Relaxed structures: FeCo10Ni

Hydrostatic pressure was applied to FeCo10Ni. The atoms and the lattice relaxed at each pressure.

FeCo10Ni (Pmm2), at 5 GPa, spin-polarized, relaxed in PBEsol:
{"group": "Pmm2", "cell": {"a": 2.442, "b": 11.895, "c": 4.229}, "sites": [["Co", "1b", 0, 0.5, 0.8313], ["Co", "1c", 0.5, 0, 0.666], ["Co", "2g", 0, 0.1657, 0.8338], ["Co", "2g", 0, 0.3308, 0.1665], ["Co", "2h", 0.5, 0.1666, 0.3334], ["Co", "2h", 0.5, 0.3313, 0.6678], ["Fe", "1d", 0.5, 0.5, 0.3323], ["Ni", "1a", 0, 0, 0.1675]]}

FeCo10Ni (Pmm2), at 10 GPa, spin-polarized, relaxed in PBEsol:
{"group": "Pmm2", "cell": {"a": 2.427, "b": 11.819, "c": 4.204}, "sites": [["Co", "1b", 0, 0.5, 0.8313], ["Co", "1c", 0.5, 0, 0.666], ["Co", "2g", 0, 0.1658, 0.8338], ["Co", "2g", 0, 0.3311, 0.1665], ["Co", "2h", 0.5, 0.1666, 0.3334], ["Co", "2h", 0.5, 0.3316, 0.6676], ["Fe", "1d", 0.5, 0.5, 0.3324], ["Ni", "1a", 0, 0, 0.1674]]}

FeCo10Ni (Pmm2), at 10 GPa, spin-polarized, relaxed in HSE06:
{"group": "Pmm2", "cell": {"a": 2.44, "b": 12.345, "c": 4.346}, "sites": [["Co", "1b", 0, 0.5, 0.895], ["Co", "1c", 0.5, 0, 0.6477], ["Co", "2g", 0, 0.169, 0.8291], ["Co", "2g", 0, 0.3272, 0.1504], ["Co", "2h", 0.5, 0.1638, 0.3313], ["Co", "2h", 0.5, 0.3291, 0.6451], ["Fe", "1d", 0.5, 0.5, 0.3926], ["Ni", "1a", 0, 0, 0.153]]}

FeCo10Ni (Pmm2), at 15 GPa, spin-polarized, relaxed in PBEsol:
{"group": "Pmm2", "cell": {"a": 2.412, "b": 11.748, "c": 4.18}, "sites": [["Co", "1b", 0, 0.5, 0.8316], ["Co", "1c", 0.5, 0, 0.6659], ["Co", "2g", 0, 0.1659, 0.8339], ["Co", "2g", 0, 0.3315, 0.1666], ["Co", "2h", 0.5, 0.1667, 0.3334], ["Co", "2h", 0.5, 0.3319, 0.6674], ["Fe", "1d", 0.5, 0.5, 0.3327], ["Ni", "1a", 0, 0, 0.1672]]}

FeCo10Ni (Pmm2), at 15 GPa, spin-polarized, relaxed in HSE06:
{"group": "Pmm2", "cell": {"a": 2.423, "b": 12.22, "c": 4.305}, "sites": [["Co", "1b", 0, 0.5, 0.8914], ["Co", "1c", 0.5, 0, 0.6481], ["Co", "2g", 0, 0.169, 0.8296], ["Co", "2g", 0, 0.327, 0.1519], ["Co", "2h", 0.5, 0.1644, 0.3317], ["Co", "2h", 0.5, 0.3293, 0.6468], ["Fe", "1d", 0.5, 0.5, 0.3877], ["Ni", "1a", 0, 0, 0.1529]]}

FeCo10Ni (Pmm2), at 20 GPa, spin-polarized, relaxed in PBEsol:
{"group": "Pmm2", "cell": {"a": 2.398, "b": 11.679, "c": 4.159}, "sites": [["Co", "1b", 0, 0.5, 0.832], ["Co", "1c", 0.5, 0, 0.6657], ["Co", "2g", 0, 0.166, 0.8339], ["Co", "2g", 0, 0.3319, 0.1667], ["Co", "2h", 0.5, 0.1668, 0.3334], ["Co", "2h", 0.5, 0.3322, 0.6672], ["Fe", "1d", 0.5, 0.5, 0.333], ["Ni", "1a", 0, 0, 0.167]]}

FeCo10Ni (Pmm2), at 20 GPa, spin-polarized, relaxed in HSE06:
{"group": "Pmm2", "cell": {"a": 2.408, "b": 12.116, "c": 4.268}, "sites": [["Co", "1b", 0, 0.5, 0.8878], ["Co", "1c", 0.5, 0, 0.6474], ["Co", "2g", 0, 0.1689, 0.8298], ["Co", "2g", 0, 0.3268, 0.154], ["Co", "2h", 0.5, 0.1649, 0.3316], ["Co", "2h", 0.5, 0.3294, 0.6489], ["Fe", "1d", 0.5, 0.5, 0.3841], ["Ni", "1a", 0, 0, 0.1519]]}
